Relaxed structures: BaSrTi2O6

The Sr and Ba atoms of BaSrTi2O6 were arranged in different patterns on the sites that they share. All patterns used one cell of 20 atoms with 4 of these sites, and the atoms and the lattice relaxed.

BaSrTi2O6 (Pmm2), relaxed in PBE (VASP):
{"group": "Pmm2", "cell": {"a": 3.954, "b": 5.68, "c": 5.714}, "sites": [["Ba", "1b", 0, 0.5, 0.5037], ["O", "1a", 0, 0, 0.4817], ["O", "1b", 0, 0.5, 0.9871], ["O", "2h", 0.5, 0.2431, 0.7383], ["O", "2h", 0.5, 0.2503, 0.2306], ["Sr", "1a", 0, 0, 0.0147], ["Ti", "1c", 0.5, 0, 0.5191], ["Ti", "1d", 0.5, 0.5, 0.0158]]}
